Relaxed structures: Sc2AsSb

In Sc2AsSb, one As atom in 8 was replaced by Se or Bi. All runs used one cell of 32 atoms, in which the atoms and the lattice relaxed.

Sc2AsSb (P4/mmm), relaxed in r2SCAN+rVV10 (our DFT code):
{"group": "P4/mmm", "cell": {"a": 4.011, "c": 5.676}, "sites": [["As", "1c", 0.5, 0.5, 0], ["Sb", "1b", 0, 0, 0.5], ["Sc", "1a", 0, 0, 0], ["Sc", "1d", 0.5, 0.5, 0.5]]}

Sc2AsSb (P4/mmm), relaxed in HSE12s (our DFT code):
{"group": "P4/mmm", "cell": {"a": 4.02, "c": 5.691}, "sites": [["As", "1c", 0.5, 0.5, 0], ["Sb", "1b", 0, 0, 0.5], ["Sc", "1a", 0, 0, 0], ["Sc", "1d", 0.5, 0.5, 0.5]]}

Se substituting for As in Sc2AsSb (P4/mmm), 1 in 8, relaxed in r2SCAN (our DFT code):
{"group": "I4/mmm", "cell": {"a": 11.384, "c": 11.4}, "sites": [["As", "2b", 0, 0, 0.5], ["As", "4c", 0, 0.5, 0], ["As", "8h", 0.2494, 0.2494, 0], ["Sb", "16n", 0, 0.2497, 0.2497], ["Sc", "4d", 0, 0.5, 0.25], ["Sc", "4e", 0, 0, 0.2569], ["Sc", "8f", 0.25, 0.25, 0.25], ["Sc", "8i", 0, 0.256, 0], ["Sc", "8j", 0, 0.2502, 0.5], ["Se", "2a", 0, 0, 0]]}

Se substituting for As in Sc2AsSb (P4/mmm), 1 in 8, relaxed in PBEsol (our DFT code):
{"group": "I4/mmm", "cell": {"a": 11.242, "c": 11.258}, "sites": [["As", "2b", 0, 0, 0.5], ["As", "4c", 0, 0.5, 0], ["As", "8h", 0.2495, 0.2495, 0], ["Sb", "16n", 0, 0.2498, 0.2498], ["Sc", "4d", 0, 0.5, 0.25], ["Sc", "4e", 0, 0, 0.2555], ["Sc", "8f", 0.25, 0.25, 0.25], ["Sc", "8i", 0, 0.2551, 0], ["Sc", "8j", 0, 0.2501, 0.5], ["Se", "2a", 0, 0, 0]]}

Se substituting for As in Sc2AsSb (P4/mmm), 1 in 8, relaxed in r2SCAN+rVV10 (our DFT code):
{"group": "I4/mmm", "cell": {"a": 11.343, "c": 11.359}, "sites": [["As", "2b", 0, 0, 0.5], ["As", "4c", 0, 0.5, 0], ["As", "8h", 0.2494, 0.2494, 0], ["Sb", "16n", 0, 0.2497, 0.2497], ["Sc", "4d", 0, 0.5, 0.25], ["Sc", "4e", 0, 0, 0.2566], ["Sc", "8f", 0.25, 0.25, 0.25], ["Sc", "8i", 0, 0.2558, 0], ["Sc", "8j", 0, 0.2502, 0.5], ["Se", "2a", 0, 0, 0]]}

Se substituting for As in Sc2AsSb (P4/mmm), 1 in 8, relaxed in HSE06 (our DFT code):
{"group": "I4/mmm", "cell": {"a": 11.359, "c": 11.375}, "sites": [["As", "2b", 0, 0, 0.5], ["As", "4c", 0, 0.5, 0], ["As", "8h", 0.2493, 0.2493, 0], ["Sb", "16n", 0, 0.2497, 0.2497], ["Sc", "4d", 0, 0.5, 0.25], ["Sc", "4e", 0, 0, 0.2569], ["Sc", "8f", 0.25, 0.25, 0.25], ["Sc", "8i", 0, 0.256, 0], ["Sc", "8j", 0, 0.2502, 0.5], ["Se", "2a", 0, 0, 0]]}

Se substituting for As in Sc2AsSb (P4/mmm), 1 in 8, relaxed in HSE12s (our DFT code):
{"group": "I4/mmm", "cell": {"a": 11.368, "c": 11.384}, "sites": [["As", "2b", 0, 0, 0.5], ["As", "4c", 0, 0.5, 0], ["As", "8h", 0.2493, 0.2493, 0], ["Sb", "16n", 0, 0.2496, 0.2497], ["Sc", "4d", 0, 0.5, 0.25], ["Sc", "4e", 0, 0, 0.257], ["Sc", "8f", 0.25, 0.25, 0.25], ["Sc", "8i", 0, 0.256, 0], ["Sc", "8j", 0, 0.2502, 0.5], ["Se", "2a", 0, 0, 0]]}

Se substituting for As in Sc2AsSb (P4/mmm), 1 in 8, relaxed in LDA (CP2K):
{"group": "I4/mmm", "cell": {"a": 11.132, "c": 11.145}, "sites": [["As", "2b", 0, 0, 0.5], ["As", "4c", 0, 0.5, 0], ["As", "8h", 0.2495, 0.2495, 0], ["Sb", "16n", 0, 0.2498, 0.2498], ["Sc", "4d", 0, 0.5, 0.25], ["Sc", "4e", 0, 0, 0.2551], ["Sc", "8f", 0.25, 0.25, 0.25], ["Sc", "8i", 0, 0.2548, 0], ["Sc", "8j", 0, 0.25, 0.5], ["Se", "2a", 0, 0, 0]]}

Bi substituting for As in Sc2AsSb (P4/mmm), 1 in 8, relaxed in r2SCAN (our DFT code):
{"group": "I4/mmm", "cell": {"a": 11.448, "c": 11.454}, "sites": [["As", "2b", 0, 0, 0.5], ["As", "4c", 0, 0.5, 0], ["As", "8h", 0.2491, 0.2491, 0.5], ["Bi", "2a", 0, 0, 0], ["Sb", "16n", 0, 0.2502, 0.2501], ["Sc", "4d", 0, 0.5, 0.25], ["Sc", "4e", 0, 0, 0.2623], ["Sc", "8f", 0.25, 0.25, 0.25], ["Sc", "8i", 0, 0.2615, 0], ["Sc", "8j", 0, 0.2499, 0.5]]}

Bi substituting for As in Sc2AsSb (P4/mmm), 1 in 8, relaxed in PBEsol (our DFT code):
{"group": "I4/mmm", "cell": {"a": 11.302, "c": 11.309}, "sites": [["As", "2b", 0, 0, 0.5], ["As", "4c", 0, 0.5, 0], ["As", "8h", 0.2494, 0.2494, 0.5], ["Bi", "2a", 0, 0, 0], ["Sb", "16n", 0, 0.25, 0.25], ["Sc", "4d", 0, 0.5, 0.25], ["Sc", "4e", 0, 0, 0.2629], ["Sc", "8f", 0.25, 0.25, 0.25], ["Sc", "8i", 0, 0.2621, 0], ["Sc", "8j", 0, 0.25, 0.5]]}

Bi substituting for As in Sc2AsSb (P4/mmm), 1 in 8, relaxed in r2SCAN+rVV10 (our DFT code):
{"group": "I4/mmm", "cell": {"a": 11.406, "c": 11.411}, "sites": [["As", "2b", 0, 0, 0.5], ["As", "4c", 0, 0.5, 0], ["As", "8h", 0.2491, 0.2491, 0.5], ["Bi", "2a", 0, 0, 0], ["Sb", "16n", 0, 0.2501, 0.2501], ["Sc", "4d", 0, 0.5, 0.25], ["Sc", "4e", 0, 0, 0.2622], ["Sc", "8f", 0.25, 0.25, 0.25], ["Sc", "8i", 0, 0.2614, 0], ["Sc", "8j", 0, 0.2499, 0.5]]}

Bi substituting for As in Sc2AsSb (P4/mmm), 1 in 8, relaxed in HSE06 (our DFT code):
{"group": "I4/mmm", "cell": {"a": 11.425, "c": 11.431}, "sites": [["As", "2b", 0, 0, 0.5], ["As", "4c", 0, 0.5, 0], ["As", "8h", 0.249, 0.249, 0.5], ["Bi", "2a", 0, 0, 0], ["Sb", "16n", 0, 0.2502, 0.2502], ["Sc", "4d", 0, 0.5, 0.25], ["Sc", "4e", 0, 0, 0.2621], ["Sc", "8f", 0.25, 0.25, 0.25], ["Sc", "8i", 0, 0.2613, 0], ["Sc", "8j", 0, 0.2499, 0.5]]}

Bi substituting for As in Sc2AsSb (P4/mmm), 1 in 8, relaxed in HSE12s (our DFT code):
{"group": "I4/mmm", "cell": {"a": 11.435, "c": 11.441}, "sites": [["As", "2b", 0, 0, 0.5], ["As", "4c", 0, 0.5, 0], ["As", "8h", 0.249, 0.249, 0.5], ["Bi", "2a", 0, 0, 0], ["Sb", "16n", 0, 0.2502, 0.2502], ["Sc", "4d", 0, 0.5, 0.25], ["Sc", "4e", 0, 0, 0.2621], ["Sc", "8f", 0.25, 0.25, 0.25], ["Sc", "8i", 0, 0.2613, 0], ["Sc", "8j", 0, 0.2499, 0.5]]}

Bi substituting for As in Sc2AsSb (P4/mmm), 1 in 8, relaxed in LDA (CP2K):
{"group": "I4/mmm", "cell": {"a": 11.192, "c": 11.198}, "sites": [["As", "2b", 0, 0, 0.5], ["As", "4c", 0, 0.5, 0], ["As", "8h", 0.2494, 0.2494, 0.5], ["Bi", "2a", 0, 0, 0], ["Sb", "16n", 0, 0.25, 0.25], ["Sc", "4d", 0, 0.5, 0.25], ["Sc", "4e", 0, 0, 0.2625], ["Sc", "8f", 0.25, 0.25, 0.25], ["Sc", "8i", 0, 0.2618, 0], ["Sc", "8j", 0, 0.2499, 0.5]]}
